Monoclinic Co4CuPt3 from first principles

This crystal was built from CoPt (Cmcm) by replacing 25% of the Pt by Pd in an ordered pattern, then replacing Pd by Cu.

How was it computed?
Structure relaxed by PBEsol in the program VASP. Also run on that structure: r2SCAN (VASP). Relaxed separately: the machine-learned potential MACE-MPA-0.

Computing times, on virtual CPUs of a shared Intel Xeon server
Method | k-points | One run
PBEsol (VASP) | 8×8×8 | not given
r2SCAN (VASP) | 8×8×8 | not given
MS-B86bl (VASP) | 8×8×8 | not given
MACE-MPA-0 | n/a | under 1 s on 1 CPU
PBEsol+DMFT (w2dynamics) | 8×8×8 | 9.4 min on 16 CPUs
One run is the wall time to compute the 8-atom cell from scratch, at fixed geometry with those k-points, plus any analysis of its bands, orbitals and charges, which differs between methods. DMFT's k-points and times are for primitive cells, which can have fewer atoms, and one run covers its bands and all the iterations of its loop.

The density of states is a broadened average over interpolated bands, and can be 20% or more from the value at the Fermi level itself. The spins were started parallel, and another order may lie lower.

Where are the atoms?
The crystal is monoclinic (Cm). Its primitive cell in extended XYZ format, in Å:
8
Lattice="2.6082 -3.9867 -0.0045 -2.6082 -3.9867 0.0045 1.3127 0 -4.8199" pbc="T T T"
Co 1.39 -2.99 -4.232
Co 1.255 -6.977 -4.218
Co -0.009 -4.985 -0.611
Co -0.009 -0.995 -0.611
Cu 1.305 -2.99 -1.695
Pt -1.313 -2.99 -1.617
Pt 0.012 -4.943 -3.145
Pt 2.62 -5.024 -3.15

What does the calculation predict?
Formation energy (eV/atom): PBEsol gives 0.007, MACE-MPA-0 gives −0.021
Spin moment per atom (μB): PBEsol gives 1.02, r2SCAN gives 1.13
Volume per atom (Å³): PBEsol gives 12.52, MACE-MPA-0 gives 13.10
Bulk modulus (GPa): MACE-MPA-0 gives 209
Density of states at E_F (states/eV per atom): PBEsol gives 1.00, r2SCAN gives 0.63

It has no band gap in PBEsol, and the states at the Fermi level are mainly Co d and Pt d. The force field EAM has no result, as it relaxes the crystal to another structure. Dynamical mean-field theory (PBEsol+DMFT in w2dynamics; U = 7.3 eV and J = 0.88 eV on Co d) describes the paramagnet at 600 K. Such results depend on U and J. The paramagnet is a metal whose quasiparticles are damped, so its mass enhancement is rough. It has a mass enhancement of 2.8 and unscreened d moments of up to 1.4 μB.

What is known of its stability?
At 0 K, MACE-MPA-0 finds no imaginary vibration in a supercell of 64 atoms.